Crystal record: Mo3NbO8 (P2/m)

This crystal was derived from Ti3VO8 (P2/m; itself made from TiO2 by substitution) by replacing V by Nb, then replacing Ti by Mo.

PBE: plane-wave DFT, gave the structure
PET-OMat-S: machine-learned potential, relaxed for itself
r2SCAN: meta-GGA DFT, relaxed for itself

Computing times, on virtual CPUs of a shared Intel Xeon (Granite Rapids) server
Method | k-points | One run
PBE | 6×10×3 | 4.3 min on 1 CPU
r2SCAN | 6×10×3 | 2.5 min on 2 CPUs
PET-OMat-S | n/a | under 1 s on 1 CPU
One run is the wall time to compute the 12-atom cell from scratch, at fixed geometry with those k-points, plus any analysis of its bands, orbitals and charges, which differs between methods.

A machine-learned potential finds that this structure, once disturbed, distorts and gains at least 14 meV per atom. PBE often misses the gap of magnetic compounds like this one. The density of states is a broadened average over interpolated bands, and can be 20% or more from the value at the Fermi level itself. Bulk Mo3NbO8 was computed with parallel spins. At its relaxed geometry under PBE, the lower of two antiparallel starts ends about 20 meV per magnetic atom higher, and no other order was tried.

The crystal is monoclinic (P2/m). Its primitive cell in extended XYZ format, in Å:
12
Lattice="0 -0.0393 4.721 3.1642 0 0 0 9.4507 0.0164" pbc="T T T"
O 1.582 3.26 3.315
O 0 0.888 3.812
O 0 3.79 0.945
O 1.582 1.406 1.447
O 1.582 8.006 3.29
O 0 5.622 3.792
O 0 8.523 0.926
O 1.582 6.151 1.422
Mo 0 2.291 2.38
Mo 1.582 0 0
Mo 0 7.12 2.357
Nb 1.582 4.725 0.008

Formation energy (eV/atom): PBE gives −1.931, r2SCAN gives −2.216
Spin moment per atom (μB): PBE gives 0.57, r2SCAN gives 0.58
Volume per atom (Å³): PBE gives 11.76, PET-OMat-S gives 12.28, r2SCAN gives 11.60
Density of states within 0.4 eV of E_F (states/eV per atom): PBE gives 0.46, r2SCAN gives 0.25

It has no band gap in PBE, and the states at the Fermi level are mainly Mo d.

At 0 K, PET-OMat-S finds it unstable, with imaginary vibration at the zone centre (down to 554i cm⁻¹).